Relaxed structures from a DFT study of interstitial Mo in Pb2ZrTiO6 (R3m)

They can include metastable forms and reference structures, such as a clean host or a free molecule. Learned potentials proposed many of the starting structures, and made any amorphous part.

A periodic cell (MoO36Pb12Ti6Zr6, charge +5, atomic moments summing to 0.9 μB), relaxed in r2SCAN:
61
Lattice="5.7339 -6.621 -4.7477 -2.867 8.2762 -4.7477 5.7339 6.621 4.7477" pbc="T T T"
O 4.083 2.538 -7.59
Ti 2.849 1.562 -6.179
O 5.906 -1.64 -5.257
O 4.213 5.871 -5.26
O 4.232 0.828 -5.218
O 2.75 3.278 -5.207
O 7.16 5.774 -5.19
O 1.476 5.897 -5.207
O 4.556 -4.17 -4.988
Pb 0.19 3.15 -4.891
Pb 5.979 3.312 -4.899
Zr 5.725 0.117 -4.107
Zr 2.905 4.824 -3.766
Zr 8.697 4.88 -3.776
Pb 5.589 -3.959 -2.887
O 1.628 -0.826 -2.823
O 0.202 1.723 -2.772
O 5.891 1.768 -2.85
O 1.278 4.187 -2.837
O 7.053 4.161 -2.818
O 8.475 6.712 -2.807
O 1.472 9.046 -2.81
O 4.116 9.139 -2.826
O 4.462 -0.904 -2.653
O 7.172 -0.825 -2.722
Pb 0.299 6.553 -2.659
O 2.783 6.654 -2.711
O 7.188 9.106 -2.719
O 4.329 4.053 -2.625
Pb 2.694 1.518 -2.467
Pb 8.439 1.564 -2.51
Pb 5.919 6.484 -2.502
Pb 2.823 11.458 -2.414
Mo 5.789 -1.586 -1.555
Ti 5.72 3.304 -1.552
Ti 2.7 -1.707 -1.486
Ti 8.835 -1.657 -1.536
Ti -0.021 3.314 -1.507
Ti 2.967 8.182 -1.446
O 2.818 -0.008 -0.51
O 8.679 -0.03 -0.482
O 7.269 2.479 -0.541
O 1.597 2.629 -0.52
O 5.91 4.945 -0.493
O 1.457 7.519 -0.491
O 7.133 7.467 -0.495
O 2.75 9.931 -0.492
O 4.514 2.379 -0.356
O 4.329 7.51 -0.434
O 4.283 12.425 -0.446
Pb 2.717 4.8 -0.174
Pb 8.423 4.804 -0.137
Pb 2.825 14.713 -0.12
Pb 5.642 0.471 0.159
Zr 8.575 1.604 0.847
Zr 2.808 1.653 0.879
Zr 5.719 6.586 0.877
O 2.896 3.415 1.968
O 8.616 3.408 1.959
O 4.275 5.76 2.02
O 4.295 10.585 2.136

A periodic cell (MoO78Pb26Ti13Zr13, charge +5, atomic moments summing to 0.9 μB), relaxed in r2SCAN:
131
Lattice="11.4679 -3.3105 4.7477 8.6009 1.6552 -9.4954 2.867 8.2762 9.4954" pbc="T T T"
O 9.936 2.517 -7.638
Ti 8.562 1.611 -6.263
O 10.174 0.931 -5.339
O 8.688 3.288 -5.304
O 7.255 0.801 -5.249
O 13.08 0.837 -5.11
Pb 11.369 3.11 -4.932
Zr 11.365 -0.079 -3.892
Zr 17.291 -0.023 -3.85
Zr 8.623 4.917 -3.877
Pb 14.242 0.992 -3.034
O 15.626 -0.763 -2.897
O 5.836 1.733 -2.868
O 11.53 1.76 -2.886
O 17.254 1.776 -2.859
O 10.247 4.107 -2.909
O 18.729 -0.952 -2.815
O 12.984 -0.846 -2.84
O 7.114 4.105 -2.842
O 13.072 4.064 -2.737
Pb 8.445 1.483 -2.499
Pb 11.369 6.577 -2.47
Ti 17.475 3.327 -1.571
Mo 14.394 3.369 -1.648
Ti 5.761 3.278 -1.499
Ti 11.302 3.261 -1.537
Ti 14.329 -1.709 -1.449
O 2.823 -0.033 -0.56
O 8.495 -0.011 -0.559
O 15.689 2.55 -0.615
O 11.396 4.946 -0.601
O 17.255 4.938 -0.569
O 14.296 -0.049 -0.518
O 4.35 2.445 -0.544
O 10.049 2.435 -0.542
O 7.187 2.523 -0.534
O 18.645 2.48 -0.483
O 12.958 2.573 -0.544
O 13.009 7.322 -0.538
O 10.105 7.517 -0.55
Pb 5.845 -0.081 -0.068
Pb 11.51 -0.132 -0.083
Pb 8.53 4.906 -0.084
Pb 17.209 -0.086 -0.027
Pb 14.381 5.492 0.076
Zr 11.409 6.596 0.836
Zr 2.933 1.609 0.862
Zr 8.662 1.596 0.869
Zr 14.321 1.583 0.951
O 13.03 5.754 1.833
O 11.552 -1.564 1.878
O 10.084 0.705 1.935
O 15.882 0.745 1.865
O 12.764 0.83 1.886
O 7.035 0.88 1.861
O 2.813 3.401 1.866
O 8.583 3.4 1.862
O 20.204 3.376 1.906
O 18.735 5.69 1.928
O 7.295 5.779 1.86
O 9.958 5.769 1.898
O 15.691 5.779 1.854
O 11.635 8.351 1.896
O 4.35 0.712 1.975
O 14.375 3.344 1.979
Pb 5.915 3.128 2.108
Pb 8.652 -1.746 2.316
Pb 14.313 -1.699 2.32
Pb 11.572 3.244 2.268
Pb 17.209 3.233 2.293
Pb 8.485 8.146 2.253
Pb 14.206 8.241 2.269
Ti 5.754 -0.022 3.217
Ti 8.682 4.948 3.201
Ti 11.487 -0.025 3.252
Ti 14.351 4.906 3.251
Ti 20.074 4.954 3.265
O 5.81 1.687 4.144
O 7.212 4.157 4.117
O 10.089 -0.869 4.225
O 12.956 -0.804 4.167
O 7.261 -0.694 4.245
O 11.478 1.655 4.178
O 17.195 1.653 4.187
O 18.66 4.126 4.192
O 4.238 4.168 4.217
O 10.085 4.207 4.186
O 12.908 4.159 4.179
O 15.834 4.229 4.199
O 8.601 6.628 4.164
O 14.326 6.633 4.169
O 20.035 6.623 4.209
Pb 8.567 1.458 4.589
Pb 17.212 6.377 4.578
Pb 14.333 1.579 4.693
Pb 11.383 6.507 4.666
Pb 5.722 6.676 4.666
Zr 5.771 3.474 5.327
Zr 11.482 3.289 5.583
Zr 17.188 3.253 5.646
Zr 8.606 8.228 5.61
O 9.95 2.484 6.644
O 13.003 2.474 6.607
O 5.793 5.078 6.557
O 11.52 5.056 6.637
O 17.299 5.067 6.621
O 10.113 7.377 6.633
O 7.16 2.465 6.671
O 15.654 2.474 6.658
O 4.383 7.363 6.656
O 7.084 7.417 6.662
O 12.768 7.448 6.679
Pb 11.679 -0.155 6.984
Pb 14.269 4.811 7.03
Pb 8.597 4.938 7.062
Ti 5.739 6.635 7.922
Ti 14.318 1.63 7.969
Ti 11.487 6.569 7.994
O 12.864 0.853 8.898
O 14.266 3.315 8.933
O 15.801 5.733 8.946
O 10.015 5.794 8.923
O 18.686 5.819 8.925
O 7.142 5.704 8.952
O 12.923 5.845 8.968
Pb 2.927 8.247 9.445
Pb 11.57 3.216 9.453
Zr 8.716 4.945 10.375
Zr 14.331 4.935 10.385
O 12.806 4.137 11.407
O 8.739 6.715 11.41

A periodic cell (MoO36Pb12Ti6Zr6, charge +5, atomic moments summing to 0.9 μB), relaxed in r2SCAN:
61
Lattice="5.7339 -6.621 -4.7477 -2.867 8.2762 -4.7477 5.7339 6.621 4.7477" pbc="T T T"
O 4.154 2.375 -7.687
Ti 2.852 1.752 -6.263
O 5.479 -1.616 -5.357
O 1.543 6.569 -5.44
O 4.406 1.044 -5.333
O 2.794 3.386 -5.319
O 4.335 5.764 -5.282
O 7.175 5.773 -5.311
Pb 5.534 3.44 -4.913
Pb 3.621 8.206 -4.596
Zr 5.839 0.025 -4.127
Zr 8.481 4.907 -3.871
Zr 2.863 5.043 -3.875
O 4.051 -0.614 -3.038
O 7.12 -1.046 -2.891
O 4.225 3.96 -2.857
O 1.275 4.196 -2.904
O 3.122 6.778 -2.857
Pb 2.47 2.034 -2.831
O 6.977 3.892 -2.844
O 7.211 8.875 -2.839
O 1.474 9.061 -2.765
O 4.349 9.137 -2.792
Pb -0.271 6.703 -2.695
O 3.113 -3.267 -2.564
O 5.594 1.38 -2.569
O 8.7 6.509 -2.639
Pb 5.807 -3.071 -2.502
Pb 8.667 1.725 -2.489
Pb 5.793 6.747 -2.403
Ti 2.548 -1.791 -1.577
Ti 8.668 -1.67 -1.59
Ti 5.78 3.268 -1.476
Ti -0.038 3.373 -1.524
Ti 2.82 8.302 -1.528
Mo 4.433 0.215 -1.401
O 2.655 0.101 -0.688
O 4.348 2.069 -0.558
O 1.478 2.715 -0.551
O 2.936 9.925 -0.566
O 8.599 -0.061 -0.45
O 10.159 2.345 -0.502
O 7.211 2.503 -0.456
O 5.571 4.813 -0.493
O 1.609 7.367 -0.492
O 4.405 7.517 -0.542
Pb 8.567 5.213 -0.375
O 7.296 7.343 -0.428
O 4.393 12.34 -0.304
Pb 11.327 0.064 -0.156
Pb 2.872 4.983 -0.179
Pb 5.483 9.856 -0.158
Zr 2.777 1.686 0.87
Zr 8.76 1.84 0.917
Zr 5.68 6.587 0.875
O 2.973 3.388 1.898
O 4.103 5.843 1.922
O 4.215 10.495 1.924
O 7.066 5.508 1.952
O 5.804 8.31 1.951
Pb 5.537 3.124 2.167

A periodic cell (MoO78Pb26Ti13Zr13, charge +5, atomic moments summing to 0.9 μB), relaxed in r2SCAN:
131
Lattice="11.4679 -3.3105 4.7477 8.6009 1.6552 -9.4954 2.867 8.2762 9.4954" pbc="T T T"
O 9.878 2.528 -7.678
Ti 8.645 1.683 -6.293
O 8.548 3.35 -5.372
O 13.02 0.67 -5.254
O 7.312 0.789 -5.275
O 10.148 0.984 -5.331
Pb 11.384 3.303 -4.813
Zr 11.471 0.009 -3.864
Zr 8.496 4.881 -3.89
Zr 17.172 0.066 -3.85
O 18.642 -1.005 -2.883
O 15.643 -0.83 -2.87
O 11.571 1.757 -2.866
O 6.99 3.931 -2.877
O 10.046 4.018 -2.866
O 12.924 -1.015 -2.846
O 17.356 1.732 -2.762
O 12.77 4.16 -2.85
O 5.602 1.332 -2.567
Pb 14.27 1.785 -2.5
Pb 11.182 6.476 -2.547
Pb 8.649 1.645 -2.422
Ti 14.314 -1.62 -1.515
Ti 5.761 3.279 -1.503
Ti 11.481 3.343 -1.505
Ti 17.169 3.383 -1.523
Mo 4.436 0.185 -1.403
O 2.698 0.091 -0.665
O 4.368 2.049 -0.579
O 10.111 2.36 -0.583
O 11.345 4.955 -0.554
O 16.998 5.065 -0.602
O 10.067 7.514 -0.574
O 8.574 -0.02 -0.494
O 14.27 -0.037 -0.512
O 15.844 2.368 -0.525
O 7.216 2.518 -0.518
O 12.957 2.579 -0.548
O 18.645 2.624 -0.506
O 13.017 7.302 -0.448
Pb 17.004 0.126 -0.216
Pb 11.374 0.031 -0.09
Pb 14.251 4.979 -0.056
Pb 8.559 5.069 -0.053
Pb 6.463 -0.16 0.225
Zr 2.874 1.71 0.941
Zr 14.341 1.741 0.869
Zr 8.735 1.793 0.915
Zr 17.236 6.588 0.877
Zr 11.413 6.651 0.9
O 15.562 5.959 1.805
O 11.549 -1.593 1.898
O 15.766 0.572 1.87
O 10.135 0.715 1.902
O 12.82 0.802 1.87
O 20.175 3.34 1.884
O 3.021 3.446 1.892
O 14.482 3.432 1.913
O 18.548 5.543 1.916
O 7.113 5.562 1.895
O 12.848 5.592 1.918
O 9.837 5.867 1.884
O 11.622 8.371 1.908
Pb 13.974 -1.263 1.976
O 4.303 0.664 1.989
O 7.174 0.898 1.982
O 8.777 3.444 1.954
Pb 8.463 8.451 2.096
Pb 14.316 8.331 2.249
Pb 5.749 3.374 2.274
Pb 17.16 3.386 2.287
Pb 11.471 3.459 2.315
Pb 8.701 -1.653 2.377
Ti 14.318 5.006 3.248
Ti 5.68 0.017 3.303
Ti 11.446 0.068 3.298
Ti 8.583 4.986 3.257
Ti 20.051 4.964 3.254
O 15.862 4.27 4.138
O 10.118 -0.918 4.231
O 7.238 -0.717 4.241
O 12.983 -0.648 4.19
O 17.032 1.51 4.225
O 5.664 1.629 4.248
O 11.4 1.691 4.211
O 7.259 3.986 4.223
O 18.718 3.964 4.21
O 12.985 4.087 4.239
O 4.374 4.272 4.199
O 10.12 4.317 4.209
O 8.387 6.602 4.19
O 14.203 6.641 4.184
O 19.961 6.586 4.201
Pb 5.619 6.737 4.41
Pb 11.558 6.595 4.627
Pb 11.394 -3.244 4.696
Pb 8.466 1.685 4.652
Pb 14.226 1.711 4.69
Pb 17.177 6.689 4.671
Zr 8.736 8.261 5.356
Zr 5.697 3.322 5.601
Zr 11.424 3.301 5.635
Zr 17.163 3.303 5.601
O 6.942 7.619 6.447
O 7.142 2.245 6.632
O 12.897 2.327 6.645
O 4.248 7.181 6.608
O 10.02 7.234 6.596
O 12.73 7.534 6.637
O 9.856 2.567 6.668
O 15.601 2.602 6.662
O 17.358 4.996 6.674
O 11.603 5.052 6.674
O 5.956 4.985 6.762
Pb 11.385 0.04 7.032
Pb 14.351 4.923 7.009
Pb 8.646 5.074 6.961
Ti 5.475 6.426 7.819
Ti 11.528 6.543 7.917
Ti 14.298 1.648 8.007
O 7.295 6.486 8.72
O 14.206 3.315 8.928
O 12.992 5.894 8.912
O 18.753 5.945 8.869
O 12.937 0.781 8.985
O 15.886 5.633 8.98
O 10.087 5.801 8.984
Pb 11.472 3.18 9.418
Zr 14.262 4.937 10.359
O 12.683 4.165 11.362
O 8.846 6.712 11.405

A periodic cell (MoO36Pb12Ti6Zr6, charge +4, atomic moments summing to 1.8 μB), relaxed in r2SCAN:
61
Lattice="5.7339 -6.621 -4.7477 -2.867 8.2762 -4.7477 5.7339 6.621 4.7477" pbc="T T T"
O 4.182 2.41 -7.574
Mo 1.35 4.08 -6.363
Ti 2.963 1.511 -6.275
O 4.295 0.752 -5.288
O 1.357 5.721 -5.25
O 4.314 5.735 -5.273
O 7.118 5.671 -5.33
O 2.731 3.244 -5.234
O 5.632 -1.762 -5.13
Pb 5.763 3.491 -4.862
Pb 3.017 -1.629 -4.847
Zr 5.726 0.098 -3.853
Zr 8.57 5.055 -3.891
Zr 2.906 5.004 -3.839
Pb 6.256 -2.98 -2.919
O 4.315 3.983 -2.868
O 7.043 4.118 -2.861
O 4.126 9.05 -2.902
O 7.159 -0.955 -2.82
O 4.162 -0.857 -2.818
O 5.727 1.751 -2.788
O 2.836 6.699 -2.806
O 8.494 6.757 -2.845
O 7.102 9.119 -2.771
O 1.383 4.083 -2.686
O 1.438 8.997 -2.747
Pb 8.563 1.812 -2.557
Pb 2.903 1.867 -2.538
Pb 0.166 6.672 -2.489
Pb 5.808 6.676 -2.434
Ti 8.677 -1.654 -1.51
Ti 2.781 -1.51 -1.519
Ti 0.027 3.337 -1.476
Ti 5.694 3.34 -1.535
Ti 2.851 8.289 -1.546
O 9.97 2.418 -0.586
O 4.239 2.481 -0.553
O 5.565 4.986 -0.582
O 4.251 12.423 -0.557
O 8.493 -0.063 -0.549
O 2.781 -0.028 -0.473
O 7.089 2.522 -0.54
O 7.218 7.332 -0.531
O 1.466 7.364 -0.526
O 4.331 7.523 -0.503
O 2.947 9.885 -0.472
O 1.297 2.406 -0.42
Pb 5.774 -0.046 -0.16
Pb 3.016 5.099 -0.182
Pb 0.084 0.199 -0.109
Pb 5.298 9.684 0.124
Zr 8.458 1.59 0.643
Zr 2.931 1.623 0.866
Zr 5.782 6.552 0.865
O 2.738 3.404 1.867
O 7.204 5.6 1.921
O 4.201 5.7 1.906
O 5.689 8.34 1.886
O 4.31 10.651 1.908
O 8.622 3.272 1.958
Pb 5.845 3.332 2.28

A periodic cell (MoO36Pb12Ti6Zr6, charge +6), relaxed in HSE06:
61
Lattice="5.7339 -6.621 -4.7477 -2.867 8.2762 -4.7477 5.7339 6.621 4.7477" pbc="T T T"
O 4.217 2.415 -7.56
Ti 3.073 1.675 -6.296
O 5.83 -1.549 -5.287
O 2.864 3.362 -5.33
O 7.269 6.055 -5.321
O 4.247 0.863 -5.171
O 1.425 5.901 -5.201
O 4.387 5.936 -5.219
O 4.434 -3.897 -5.005
Pb 5.747 3.172 -4.797
Pb -0.015 3.621 -4.242
Zr 8.592 5.02 -3.987
Zr 2.897 5.021 -3.949
Zr 5.605 -0.092 -3.785
O 7.118 8.773 -3.006
O 4.414 8.858 -3.018
O 7.269 -0.816 -2.851
Pb 8.525 1.396 -2.895
O 7.045 4.181 -2.949
O 1.601 9.151 -2.886
O 4.22 -1.119 -2.803
O 5.716 1.74 -2.789
O 4.381 4.141 -2.84
O 1.409 4.193 -2.757
Pb 5.762 6.114 -2.773
O 2.811 6.746 -2.787
O 0.071 1.835 -2.731
O 8.561 6.587 -2.584
Pb 5.486 -3.317 -2.452
Pb 2.774 1.804 -2.473
Pb 0.026 6.556 -2.446
O 5.837 10.744 -2.315
Mo 5.773 8.933 -1.776
Ti 8.527 -1.656 -1.586
Ti 2.705 8.299 -1.571
Ti 5.634 3.263 -1.521
Ti 2.818 -1.447 -1.427
Ti 0.06 3.345 -1.307
O 8.729 0.138 -0.775
O 4.497 7.891 -0.703
O 6.964 7.871 -0.676
O 2.955 0.119 -0.551
O 5.834 5.117 -0.643
Pb 8.491 5.051 -0.59
O 2.845 10.05 -0.648
O 1.514 2.621 -0.454
O 4.308 2.608 -0.491
O 7.155 2.728 -0.535
O 1.514 7.566 -0.435
O 4.381 12.559 -0.415
Pb 5.569 -0.129 -0.143
Pb 2.858 4.942 -0.149
Zr 8.56 1.742 0.37
Zr 5.821 6.655 0.822
Zr 2.825 1.709 0.934
O 4.207 5.963 1.709
O 3.018 3.465 1.952
O 7.252 5.785 1.951
O 4.368 10.848 2.027
Pb 5.604 3.303 2.226
Pb 5.601 6.496 4.357

A periodic cell (MoO36Pb12Ti6Zr6, charge +5, net moment 1 μB), relaxed in HSE06:
61
Lattice="5.7339 -6.621 -4.7477 -2.867 8.2762 -4.7477 5.7339 6.621 4.7477" pbc="T T T"
O 4.234 2.406 -7.557
Ti 3.039 1.667 -6.304
O 5.833 -1.558 -5.284
O 2.869 3.363 -5.323
O 7.272 6.043 -5.322
O 4.245 0.846 -5.186
O 1.426 5.896 -5.198
O 4.396 5.938 -5.211
O 4.406 -3.909 -5.044
Pb 5.754 3.163 -4.795
Pb 0.003 3.669 -4.245
Zr 2.916 5.015 -3.952
Zr 8.59 5.011 -3.978
Zr 5.612 -0.09 -3.791
O 7.188 8.83 -2.978
O 4.341 8.909 -2.985
Pb 8.541 1.385 -2.866
O 7.05 4.172 -2.946
O 1.581 9.141 -2.892
O 4.227 -1.119 -2.812
O 7.28 -0.803 -2.85
O 5.715 1.74 -2.799
O 4.384 4.139 -2.836
O 1.421 4.186 -2.753
Pb 5.772 6.152 -2.76
O 2.795 6.741 -2.802
O 0.073 1.833 -2.734
O 8.574 6.585 -2.618
Pb 5.413 -3.352 -2.484
Pb 2.771 1.801 -2.466
Pb 0.029 6.587 -2.431
O 5.856 10.871 -2.382
Mo 5.766 8.988 -1.748
Ti 8.528 -1.66 -1.58
Ti 2.738 8.292 -1.572
Ti 5.646 3.271 -1.52
Ti 2.811 -1.471 -1.443
Ti 0.046 3.337 -1.311
O 8.744 0.117 -0.754
O 7 7.829 -0.683
O 4.463 7.855 -0.699
O 2.83 10.051 -0.652
O 2.947 0.104 -0.569
Pb 8.479 5.04 -0.551
O 5.839 5.111 -0.647
O 1.507 2.607 -0.462
O 4.313 2.604 -0.5
O 7.165 2.717 -0.538
O 1.508 7.558 -0.448
O 4.379 12.542 -0.426
Pb 5.558 -0.126 -0.117
Pb 2.861 4.944 -0.138
Zr 8.547 1.725 0.427
Zr 5.821 6.682 0.811
Zr 2.82 1.702 0.928
O 4.211 5.963 1.7
O 3.021 3.465 1.944
O 7.264 5.769 1.917
O 4.375 10.838 2.024
Pb 5.614 3.292 2.22
Pb 5.581 6.502 4.418

A periodic cell (MoO36Pb12Ti6Zr6, charge +4, net moment 2 μB), relaxed in HSE06:
61
Lattice="5.7339 -6.621 -4.7477 -2.867 8.2762 -4.7477 5.7339 6.621 4.7477" pbc="T T T"
O 4.197 2.385 -7.576
Mo 1.348 4.083 -6.37
Ti 2.974 1.495 -6.252
O 2.743 3.268 -5.261
O 1.326 5.705 -5.26
O 7.095 5.665 -5.321
O 4.279 5.822 -5.27
O 5.62 -1.731 -5.186
O 4.237 0.753 -5.243
Pb 3.08 -1.658 -4.812
Pb 5.784 3.447 -4.831
Zr 5.75 0.089 -3.863
Zr 8.564 5.04 -3.871
Zr 2.9 4.965 -3.834
Pb 6.274 -2.959 -2.882
O 4.323 4.029 -2.867
O 7.038 4.079 -2.865
O 4.18 8.96 -2.932
O 7.154 -0.952 -2.827
O 4.181 -0.877 -2.835
O 5.602 1.738 -2.782
O 2.735 6.697 -2.825
O 8.476 6.748 -2.828
O 7.112 9.152 -2.805
O 1.349 4.124 -2.688
O 1.517 9.127 -2.742
Pb 8.73 1.668 -2.541
Pb 3.064 1.788 -2.503
Pb 0.185 6.45 -2.483
Pb 5.796 6.727 -2.415
Ti 8.695 -1.658 -1.505
Ti 2.757 -1.5 -1.504
Ti 0.048 3.302 -1.461
Ti 5.751 3.336 -1.528
Ti 2.816 8.257 -1.536
O 8.553 -0.039 -0.599
O 9.93 2.473 -0.615
O 5.589 4.978 -0.571
O 7.171 7.38 -0.551
O 2.835 0 -0.501
O 7.041 2.493 -0.523
O 4.179 2.575 -0.547
O 1.42 7.461 -0.531
O 4.307 7.533 -0.512
O 2.994 9.918 -0.515
O 4.229 12.506 -0.539
O 1.258 2.435 -0.39
Pb 3.122 4.927 -0.178
Pb 5.82 -0.153 -0.138
Pb 0.104 0.147 -0.039
Pb 5.285 9.667 0.109
Zr 8.442 1.587 0.649
Zr 2.941 1.587 0.902
Zr 5.808 6.544 0.86
O 2.725 3.396 1.879
O 4.206 5.696 1.892
O 7.228 5.655 1.931
O 5.588 8.348 1.872
O 4.329 10.701 1.864
O 8.592 3.251 1.967
Pb 5.834 3.272 2.316

A periodic cell (MoO36Pb12Ti6Zr6, charge +3, net moment 3 μB), relaxed in HSE06:
61
Lattice="5.7339 -6.621 -4.7477 -2.867 8.2762 -4.7477 5.7339 6.621 4.7477" pbc="T T T"
O 4.249 2.371 -7.644
Pb 3.364 4.912 -7.017
Ti 2.831 1.711 -6.315
O 4.449 0.958 -5.283
O 3.047 3.35 -5.338
O 4.362 5.787 -5.267
O 7.23 5.789 -5.312
O 5.778 -1.713 -5.241
O 1.469 5.841 -5.197
Pb 5.634 3.322 -4.806
Pb 2.779 8.133 -4.801
Mo 4.32 -2.524 -4.026
Zr 8.602 5.013 -3.986
Zr 5.774 0.104 -3.87
Zr 2.832 4.929 -3.83
O 4.272 -0.878 -2.804
O 7.292 -0.862 -2.836
O 5.851 1.802 -2.819
O 1.444 3.981 -2.783
O 4.478 4.121 -2.842
O 3.008 6.661 -2.836
O 1.504 8.945 -2.808
O 4.265 8.991 -2.755
O 7.276 8.978 -2.804
O 7.309 4.092 -2.69
Pb 5.418 6.636 -2.551
O 8.718 6.569 -2.644
Pb 2.689 1.542 -2.499
Pb 8.482 1.885 -2.499
Pb -0.128 6.792 -2.452
Ti 0.068 3.305 -1.67
Ti 8.695 -1.568 -1.494
Ti 5.676 3.234 -1.473
Ti 2.836 8.316 -1.468
Ti 2.906 -1.652 -1.44
Pb 8.119 5.251 -0.8
O 1.424 2.346 -0.565
O 8.653 -0.066 -0.484
O 2.942 -0.032 -0.535
O 7.163 2.424 -0.509
O 10.1 2.43 -0.483
O 4.352 2.517 -0.471
O 5.903 4.96 -0.545
O 1.543 7.361 -0.492
O 4.331 7.389 -0.536
O 4.413 12.318 -0.505
O 7.33 7.387 -0.441
O 2.958 9.843 -0.441
Pb 5.562 10.002 -0.195
Pb 0.035 0.265 -0.127
Pb 2.772 5.104 -0.051
Zr 8.512 1.55 0.874
Zr 2.94 1.654 0.851
Zr 5.706 6.643 0.88
O 4.264 5.591 1.87
O 5.806 8.317 1.939
O 4.449 10.636 1.872
O 2.721 3.302 1.984
O 8.644 3.322 1.979
O 7.166 5.704 2.028
Pb 5.847 3.598 2.178

A periodic cell (MoO36Pb12Ti6Zr6, charge +2, net moment 4 μB), relaxed in HSE06:
61
Lattice="5.7339 -6.621 -4.7477 -2.867 8.2762 -4.7477 5.7339 6.621 4.7477" pbc="T T T"
O 4.312 2.34 -7.626
Mo 1.441 4.124 -6.385
Ti 2.881 1.545 -6.251
O 4.274 0.735 -5.323
O 7.156 5.74 -5.313
O 5.642 -1.732 -5.198
O 2.919 3.232 -5.234
O 1.39 5.849 -5.229
O 4.378 5.835 -5.246
Pb 3.101 -1.649 -4.842
Pb 5.665 3.496 -4.827
Zr 5.767 0.107 -3.886
Zr 2.827 4.961 -3.854
Zr 8.557 5.016 -3.859
Pb 6.28 -2.954 -3.131
O 4.198 -0.83 -2.879
O 4.355 4.116 -2.872
O 1.551 9.025 -2.865
O 4.255 8.983 -2.896
O 7.209 -0.848 -2.83
O 5.599 1.789 -2.849
O 7.05 4.101 -2.85
O 2.891 6.695 -2.836
O 8.603 6.713 -2.836
O 7.235 9.064 -2.841
O 1.388 4.062 -2.723
Pb 8.763 1.574 -2.482
Pb 3.055 1.765 -2.513
Pb -0.058 6.697 -2.515
Pb 5.649 6.689 -2.462
Ti 0.053 3.329 -1.56
Ti 2.788 8.259 -1.552
Ti 8.658 -1.67 -1.478
Ti 2.828 -1.546 -1.511
Ti 5.793 3.33 -1.532
O 2.85 0.027 -0.567
O 8.604 -0.009 -0.588
O 9.963 2.483 -0.592
O 4.222 2.561 -0.596
O 5.618 4.966 -0.554
O 7.192 7.408 -0.55
O 1.41 7.462 -0.584
O 2.927 9.917 -0.566
O 4.283 12.467 -0.55
O 7.076 2.458 -0.541
O 4.278 7.455 -0.541
O 1.294 2.45 -0.422
Pb 3.156 5.009 -0.186
Pb 5.84 -0.121 -0.103
Pb 0.131 0.136 -0.06
Pb 5.257 9.666 0.031
Zr 8.537 1.626 0.727
Zr 2.972 1.634 0.85
Zr 5.827 6.563 0.878
O 2.846 3.399 1.887
O 8.587 3.352 1.927
O 4.227 5.745 1.869
O 7.229 5.681 1.934
O 5.632 8.326 1.929
O 4.35 10.739 1.913
Pb 5.854 3.358 2.332

A periodic cell (MoO36Pb12Ti6Zr6, charge +1, net moment 3 μB), relaxed in HSE06:
61
Lattice="5.7339 -6.621 -4.7477 -2.867 8.2762 -4.7477 5.7339 6.621 4.7477" pbc="T T T"
O 4.317 2.339 -7.619
Mo 1.453 4.122 -6.36
Ti 2.794 1.643 -6.28
O 4.272 0.699 -5.33
O 7.15 5.743 -5.306
O 4.378 5.835 -5.265
O 5.645 -1.747 -5.176
O 2.972 3.223 -5.173
O 1.398 5.895 -5.177
Pb 3.065 -1.515 -4.898
Pb 5.624 3.514 -4.827
Zr 5.772 0.122 -3.923
Zr 2.782 4.933 -3.886
Zr 8.548 5.007 -3.866
Pb 6.273 -2.963 -3.124
O 4.181 -0.809 -2.878
O 5.569 1.791 -2.862
O 4.423 4.21 -2.876
O 1.564 9.022 -2.877
O 4.272 9.011 -2.893
O 7.199 -0.849 -2.835
O 7.092 4.061 -2.83
O 2.977 6.703 -2.835
O 8.663 6.683 -2.834
O 7.256 9.026 -2.828
O 1.405 4.063 -2.691
Pb 3.034 1.634 -2.509
Pb 5.534 6.615 -2.5
Pb -0.188 6.725 -2.528
Pb 8.708 1.642 -2.429
Ti 0.049 3.332 -1.561
Ti 2.784 8.244 -1.569
Ti 2.887 -1.653 -1.546
Ti 8.659 -1.64 -1.488
Ti 5.788 3.321 -1.528
O 2.805 0.043 -0.586
O 8.594 -0.008 -0.574
O 9.958 2.49 -0.589
O 4.21 2.572 -0.607
O 1.425 7.463 -0.58
O 2.949 9.908 -0.577
O 7.071 2.43 -0.55
O 5.628 4.947 -0.535
O 7.209 7.404 -0.52
O 4.286 7.456 -0.541
O 4.28 12.464 -0.55
O 1.274 2.45 -0.402
Pb 3.143 4.98 -0.196
Pb 5.912 -0.092 -0.104
Pb 0.226 0.08 -0.13
Pb 5.256 9.647 0.019
Zr 2.978 1.614 0.831
Zr 8.606 1.66 0.793
Zr 5.809 6.567 0.877
O 2.838 3.396 1.862
O 4.22 5.723 1.877
O 7.208 5.712 1.942
O 5.639 8.327 1.939
O 4.364 10.732 1.906
O 8.567 3.397 1.961
Pb 5.853 3.357 2.331
